Relaxed structures: ZnGeCl6

Sheets with different numbers of (001) layers were taken from layered ZnGeCl6, stacked as in the bulk. Indices refer to the conventional cell of the ordered crystal (C2). Each sheet stands free in vacuum, and its atoms and in-plane lattice relaxed.

ZnGeCl6 (C2), relaxed in rev-vdW-DF2 (Quantum ESPRESSO):
{"group": "C2", "cell": {"a": 6.088, "b": 10.523, "c": 6.129, "beta": 108.91}, "sites": [["Cl", "4c", 0.2226, 0.992, 0.2367], ["Cl", "4c", 0.2369, 0.8285, 0.7692], ["Cl", "4c", 0.2393, 0.6799, 0.2353], ["Ge", "2a", 0, 0.8331, 0], ["Zn", "2a", 0, 0.1662, 0]]}

A sheet of ZnGeCl6 (C2), 1 layer, relaxed in r2SCAN+D3(BJ) (VASP):
8
Lattice="6.0588 -0.005 0 -3.0251 5.2495 0 0 0 15.7415" pbc="T T F"
Cl 2.51 0.713 6.524
Cl -0.634 2.717 6.524
Cl 2.674 4.437 6.524
Zn 4.545 0.871 7.871
Ge -1.511 4.374 7.871
Cl 0.521 0.714 9.217
Cl 3.667 2.714 9.217
Cl 0.362 4.439 9.217

A sheet of ZnGeCl6 (C2), 1 layer, relaxed in rev-vdW-DF2 (Quantum ESPRESSO):
8
Lattice="6.0894 -0.005 0 -3.0404 5.2761 0 0 0 15.7415" pbc="T T F"
Cl 2.524 0.725 6.51
Cl -0.629 2.725 6.51
Cl 2.679 4.456 6.51
Zn 4.568 0.875 7.871
Ge -1.519 4.396 7.871
Cl 0.522 0.727 9.231
Cl 3.679 2.722 9.231
Cl 0.373 4.458 9.231

A sheet of ZnGeCl6 (C2), 2 layers, relaxed in r2SCAN+D3(BJ) (VASP):
16
Lattice="6.0511 -0.0044 0 -3.0208 5.2432 0 0 0 21.5251" pbc="T T F"
Cl 2.507 0.718 6.478
Cl -0.625 2.718 6.472
Cl 2.671 4.439 6.472
Zn 4.545 0.875 7.821
Ge -1.508 4.37 7.82
Cl 0.521 0.714 9.175
Cl 3.657 2.712 9.155
Cl 0.366 4.431 9.169
Cl 4.433 0.998 12.356
Cl 1.682 2.721 12.35
Cl -1.507 4.25 12.37
Ge 3.552 2.652 13.705
Zn 0.527 4.396 13.704
Cl 2.669 0.998 15.047
Cl -0.627 2.715 15.053
Cl 2.556 4.239 15.053

A sheet of ZnGeCl6 (C2), 2 layers, relaxed in rev-vdW-DF2 (Quantum ESPRESSO):
16
Lattice="6.085 -0.0019 0 -3.0355 5.2738 0 0 0 21.5251" pbc="T T F"
Cl 2.525 0.73 6.498
Cl -0.623 2.725 6.491
Cl 2.678 4.469 6.491
Ge -1.514 4.394 7.846
Zn 4.569 0.88 7.871
Cl 0.526 0.727 9.224
Cl 3.664 2.725 9.197
Cl 0.378 4.447 9.217
Cl 4.473 1.005 12.308
Cl 1.686 2.732 12.301
Cl -1.517 4.29 12.328
Ge 3.575 2.671 13.679
Zn 0.534 4.425 13.654
Cl 2.681 0.998 15.027
Cl -0.619 2.732 15.034
Cl 2.565 4.274 15.035
